Relaxed structures: V4N3

Films of V4N3 with (100) faces were cut to different thicknesses. Each has the bulk's composition, and bare surfaces. The in-plane lattice was held at the bulk's, and all atoms relaxed.

The (100) surface of V4N3 (I4/mmm), 4.0 Å film, relaxed in r2SCAN:
14
Lattice="7.9582 0 0 0 4.0611 0 0 0 15.0176" pbc="T T F"
N 1.918 0 6.339
N 6.04 0 6.339
N 3.979 2.031 6.278
V 3.979 0 6.587
V 0 0 6.722
V 2.078 2.031 6.66
V 5.88 2.031 6.66
V 3.979 2.031 8.295
V 1.901 0 8.357
V 6.057 0 8.357
V 0 2.031 8.43
N 0 0 8.74
N 2.061 2.031 8.678
N 5.898 2.031 8.678

The (100) surface of V4N3 (I4/mmm), 4.0 Å film, relaxed in PBEsol:
14
Lattice="7.9477 0 0 0 4.0353 0 0 0 15.0176" pbc="T T F"
N 3.974 2.018 6.3
N 1.919 0 6.358
N 6.029 0 6.358
V 3.974 0 6.579
V 0 0 6.71
V 2.079 2.018 6.66
V 5.868 2.018 6.66
V 3.974 2.018 8.308
V 1.895 0 8.357
V 6.053 0 8.357
V 0 2.018 8.438
N 0 0 8.718
N 2.055 2.018 8.66
N 5.893 2.018 8.66

The (100) surface of V4N3 (I4/mmm), 6.1 Å film, relaxed in r2SCAN:
21
Lattice="7.9582 0 0 0 4.0611 0 0 0 17.0352" pbc="T T F"
N 3.979 2.031 6.345
N 1.917 0 6.36
N 6.041 0 6.36
V 3.979 0 6.528
V 0 0 6.631
V 2.099 2.031 6.631
V 5.86 2.031 6.631
N 0 0 8.518
V 2.081 0 8.518
V 5.877 0 8.518
V 0 2.031 8.518
N 1.989 2.031 8.518
V 3.979 2.031 8.518
N 5.969 2.031 8.518
V 0 0 10.404
V 2.099 2.031 10.405
V 5.86 2.031 10.405
V 3.979 0 10.507
N 1.917 0 10.675
N 6.041 0 10.675
N 3.979 2.031 10.69

The (100) surface of V4N3 (I4/mmm), 6.1 Å film, relaxed in PBEsol:
21
Lattice="7.9477 0 0 0 4.0353 0 0 0 17.0352" pbc="T T F"
N 1.922 0 6.37
N 6.025 0 6.37
N 3.974 2.018 6.364
V 3.974 0 6.525
V 0 0 6.635
V 2.107 2.018 6.642
V 5.841 2.018 6.642
N 0 0 8.518
V 2.017 0 8.518
V 5.931 0 8.518
V 0 2.018 8.518
N 1.995 2.018 8.518
V 3.974 2.018 8.518
N 5.953 2.018 8.518
V 0 0 10.4
V 2.107 2.018 10.393
V 5.841 2.018 10.393
V 3.974 0 10.51
N 1.922 0 10.665
N 6.025 0 10.665
N 3.974 2.018 10.671

The (100) surface of V4N3 (I4/mmm), 8.1 Å film, relaxed in r2SCAN:
28
Lattice="7.9582 0 0 0 4.0611 0 0 0 19.0529" pbc="T T F"
N 1.906 0 6.286
N 6.053 0 6.286
N 3.979 2.031 6.317
V 3.979 0 6.526
V 0 0 6.638
V 2.088 2.031 6.638
V 5.871 2.031 6.638
V 2.051 0 8.394
V 5.907 0 8.394
N 0 0 8.529
V 0 2.031 8.505
V 3.979 2.031 8.457
N 1.999 2.031 8.564
N 5.959 2.031 8.564
N 1.98 0 10.488
V 3.979 0 10.547
N 5.978 0 10.488
N 3.979 2.031 10.524
V 0 0 10.596
V 1.928 2.031 10.659
V 6.03 2.031 10.659
V 1.892 0 12.415
V 6.067 0 12.415
V 3.979 2.031 12.415
V 0 2.031 12.527
N 0 0 12.736
N 2.074 2.031 12.767
N 5.885 2.031 12.767

The (100) surface of V4N3 (I4/mmm), 8.1 Å film, relaxed in PBEsol:
28
Lattice="7.9477 0 0 0 4.0353 0 0 0 19.0529" pbc="T T F"
N 1.915 0 6.311
N 6.033 0 6.311
N 3.974 2.018 6.333
V 3.974 0 6.525
V 0 0 6.658
V 2.093 2.018 6.654
V 5.855 2.018 6.654
V 1.986 0 8.411
V 5.962 0 8.411
V 0 2.018 8.526
V 3.974 2.018 8.456
N 0 0 8.558
N 2.002 2.018 8.568
N 5.946 2.018 8.568
N 1.972 0 10.484
V 3.974 0 10.527
N 5.975 0 10.484
N 3.974 2.018 10.495
V 0 0 10.597
V 1.988 2.018 10.642
V 5.96 2.018 10.642
V 1.881 0 12.399
V 6.066 0 12.399
V 3.974 2.018 12.395
V 0 2.018 12.527
N 0 0 12.72
N 2.059 2.018 12.742
N 5.889 2.018 12.742

The (100) surface of V4N3 (I4/mmm), 10.1 Å film, relaxed in r2SCAN:
35
Lattice="7.9582 0 0 0 4.0611 0 0 0 21.0705" pbc="T T F"
N 1.91 0 6.313
N 6.048 0 6.313
N 3.979 2.031 6.319
V 3.979 0 6.534
V 0 0 6.632
V 2.096 2.031 6.641
V 5.862 2.031 6.641
N 0 0 8.512
V 2.056 0 8.458
V 5.902 0 8.458
V 0 2.031 8.511
N 1.989 2.031 8.529
V 3.979 2.031 8.477
N 5.969 2.031 8.529
V 0 0 10.535
N 1.983 0 10.535
V 3.979 0 10.535
N 5.975 0 10.535
V 1.957 2.031 10.535
N 3.979 2.031 10.535
V 6.002 2.031 10.535
N 1.989 2.031 12.542
N 5.969 2.031 12.542
N 0 0 12.559
V 2.056 0 12.613
V 5.902 0 12.613
V 0 2.031 12.56
V 3.979 2.031 12.593
V 0 0 14.439
V 2.096 2.031 14.43
V 5.862 2.031 14.43
V 3.979 0 14.537
N 1.91 0 14.758
N 6.048 0 14.758
N 3.979 2.031 14.752

The (100) surface of V4N3 (I4/mmm), 10.1 Å film, relaxed in PBEsol:
35
Lattice="7.9477 0 0 0 4.0353 0 0 0 21.0705" pbc="T T F"
N 1.921 0 6.34
N 6.027 0 6.34
N 3.974 2.018 6.356
V 3.974 0 6.545
V 0 0 6.647
V 2.102 2.018 6.661
V 5.846 2.018 6.661
N 0 0 8.53
V 1.986 0 8.486
V 5.961 0 8.486
V 0 2.018 8.519
N 1.992 2.018 8.538
V 3.974 2.018 8.495
N 5.955 2.018 8.538
V 0 0 10.535
N 1.979 0 10.535
V 3.974 0 10.535
N 5.969 0 10.535
V 2.012 2.018 10.535
N 3.974 2.018 10.535
V 5.935 2.018 10.535
N 0 0 12.54
N 1.992 2.018 12.533
N 5.955 2.018 12.533
V 1.986 0 12.585
V 5.961 0 12.585
V 0 2.018 12.552
V 3.974 2.018 12.575
V 0 0 14.423
V 2.102 2.018 14.409
V 5.846 2.018 14.409
V 3.974 0 14.526
N 1.921 0 14.731
N 6.027 0 14.731
N 3.974 2.018 14.714
